Relaxed structures: AcCuOTe

Biaxial strain was applied to AcCuOTe in the (001) plane. Positive strain is tensile. Indices refer to the conventional cell of the ordered crystal (P4/nmm). The atoms and the rest of the lattice relaxed, so that the only stress is the imposed one.

AcCuOTe (P4/nmm), relaxed in r2SCAN (our DFT code):
{"group": "P4/nmm", "origin": 2, "cell": {"a": 4.291, "c": 9.487}, "sites": [["Ac", "2c", 0.25, 0.25, 0.6322], ["Cu", "2a", 0.25, 0.75, 0], ["O", "2b", 0.25, 0.75, 0.5], ["Te", "2c", 0.25, 0.25, 0.1653]]}

AcCuOTe (P4/nmm), relaxed in PBEsol (our DFT code):
{"group": "P4/nmm", "origin": 2, "cell": {"a": 4.246, "c": 9.271}, "sites": [["Ac", "2c", 0.25, 0.25, 0.6347], ["Cu", "2a", 0.25, 0.75, 0], ["O", "2b", 0.25, 0.75, 0.5], ["Te", "2c", 0.25, 0.25, 0.1671]]}

AcCuOTe (P4/nmm), relaxed in r2SCAN+D4 (our DFT code):
{"group": "P4/nmm", "origin": 2, "cell": {"a": 4.279, "c": 9.416}, "sites": [["Ac", "2c", 0.25, 0.25, 0.6331], ["Cu", "2a", 0.25, 0.75, 0], ["O", "2b", 0.25, 0.75, 0.5], ["Te", "2c", 0.25, 0.25, 0.1659]]}

AcCuOTe (P4/nmm), relaxed in TM (VASP):
{"group": "P4/nmm", "origin": 2, "cell": {"a": 4.269, "c": 9.204}, "sites": [["Ac", "2c", 0.25, 0.25, 0.6362], ["Cu", "2a", 0.25, 0.75, 0], ["O", "2b", 0.25, 0.75, 0.5], ["Te", "2c", 0.25, 0.25, 0.1676]]}

AcCuOTe (P4/nmm), -1% biaxial strain in the (001) plane, relaxed in r2SCAN (our DFT code):
{"group": "P4/nmm", "origin": 2, "cell": {"a": 4.248, "c": 9.609}, "sites": [["Ac", "2c", 0.25, 0.25, 0.6326], ["Cu", "2a", 0.25, 0.75, 0], ["O", "2b", 0.25, 0.75, 0.5], ["Te", "2c", 0.25, 0.25, 0.1653]]}

AcCuOTe (P4/nmm), -1% biaxial strain in the (001) plane, relaxed in PBEsol (our DFT code):
{"group": "P4/nmm", "origin": 2, "cell": {"a": 4.204, "c": 9.399}, "sites": [["Ac", "2c", 0.25, 0.25, 0.635], ["Cu", "2a", 0.25, 0.75, 0], ["O", "2b", 0.25, 0.75, 0.5], ["Te", "2c", 0.25, 0.25, 0.167]]}

AcCuOTe (P4/nmm), -1% biaxial strain in the (001) plane, relaxed in TM (VASP):
{"group": "P4/nmm", "origin": 2, "cell": {"a": 4.226, "c": 9.336}, "sites": [["Ac", "2c", 0.25, 0.25, 0.6364], ["Cu", "2a", 0.25, 0.75, 0], ["O", "2b", 0.25, 0.75, 0.5], ["Te", "2c", 0.25, 0.25, 0.1673]]}

AcCuOTe (P4/nmm), +1% biaxial strain in the (001) plane, relaxed in r2SCAN (our DFT code):
{"group": "P4/nmm", "origin": 2, "cell": {"a": 4.334, "c": 9.369}, "sites": [["Ac", "2c", 0.25, 0.25, 0.6317], ["Cu", "2a", 0.25, 0.75, 0], ["O", "2b", 0.25, 0.75, 0.5], ["Te", "2c", 0.25, 0.25, 0.1653]]}

AcCuOTe (P4/nmm), +1% biaxial strain in the (001) plane, relaxed in PBEsol (our DFT code):
{"group": "P4/nmm", "origin": 2, "cell": {"a": 4.289, "c": 9.144}, "sites": [["Ac", "2c", 0.25, 0.25, 0.6343], ["Cu", "2a", 0.25, 0.75, 0], ["O", "2b", 0.25, 0.75, 0.5], ["Te", "2c", 0.25, 0.25, 0.1673]]}

AcCuOTe (P4/nmm), +1% biaxial strain in the (001) plane, relaxed in TM (VASP):
{"group": "P4/nmm", "origin": 2, "cell": {"a": 4.311, "c": 9.068}, "sites": [["Ac", "2c", 0.25, 0.25, 0.636], ["Cu", "2a", 0.25, 0.75, 0], ["O", "2b", 0.25, 0.75, 0.5], ["Te", "2c", 0.25, 0.25, 0.1678]]}

AcCuOTe (P4/nmm), +2% biaxial strain in the (001) plane, relaxed in r2SCAN (our DFT code):
{"group": "P4/nmm", "origin": 2, "cell": {"a": 4.376, "c": 9.25}, "sites": [["Ac", "2c", 0.25, 0.25, 0.6311], ["Cu", "2a", 0.25, 0.75, 0], ["O", "2b", 0.25, 0.75, 0.5], ["Te", "2c", 0.25, 0.25, 0.1654]]}

AcCuOTe (P4/nmm), +2% biaxial strain in the (001) plane, relaxed in PBEsol (our DFT code):
{"group": "P4/nmm", "origin": 2, "cell": {"a": 4.331, "c": 9.016}, "sites": [["Ac", "2c", 0.25, 0.25, 0.6339], ["Cu", "2a", 0.25, 0.75, 0], ["O", "2b", 0.25, 0.75, 0.5], ["Te", "2c", 0.25, 0.25, 0.1674]]}

AcCuOTe (P4/nmm), +2% biaxial strain in the (001) plane, relaxed in r2SCAN+D4 (our DFT code):
{"group": "P4/nmm", "origin": 2, "cell": {"a": 4.364, "c": 9.173}, "sites": [["Ac", "2c", 0.25, 0.25, 0.6321], ["Cu", "2a", 0.25, 0.75, 0], ["O", "2b", 0.25, 0.75, 0.5], ["Te", "2c", 0.25, 0.25, 0.166]]}

AcCuOTe (P4/nmm), +2% biaxial strain in the (001) plane, relaxed in TM (VASP):
{"group": "P4/nmm", "origin": 2, "cell": {"a": 4.354, "c": 8.925}, "sites": [["Ac", "2c", 0.25, 0.25, 0.6357], ["Cu", "2a", 0.25, 0.75, 0], ["O", "2b", 0.25, 0.75, 0.5], ["Te", "2c", 0.25, 0.25, 0.1681]]}

AcCuOTe (P4/nmm), +2% biaxial strain in the (001) plane, other dimensions held, relaxed in r2SCAN (our DFT code):
{"group": "P4/nmm", "origin": 2, "cell": {"a": 4.376, "c": 9.488}, "sites": [["Ac", "2c", 0.25, 0.25, 0.6293], ["Cu", "2a", 0.25, 0.75, 0], ["O", "2b", 0.25, 0.75, 0.5], ["Te", "2c", 0.25, 0.25, 0.1641]]}

AcCuOTe (P4/nmm), +2% biaxial strain in the (001) plane, other dimensions held, relaxed in PBEsol (our DFT code):
{"group": "P4/nmm", "origin": 2, "cell": {"a": 4.331, "c": 9.272}, "sites": [["Ac", "2c", 0.25, 0.25, 0.6318], ["Cu", "2a", 0.25, 0.75, 0], ["O", "2b", 0.25, 0.75, 0.5], ["Te", "2c", 0.25, 0.25, 0.1657]]}

AcCuOTe (P4/nmm), +2% biaxial strain in the (001) plane, other dimensions held, relaxed in TM (VASP):
{"group": "P4/nmm", "origin": 2, "cell": {"a": 4.354, "c": 9.206}, "sites": [["Ac", "2c", 0.25, 0.25, 0.6333], ["Cu", "2a", 0.25, 0.75, 0], ["O", "2b", 0.25, 0.75, 0.5], ["Te", "2c", 0.25, 0.25, 0.1663]]}
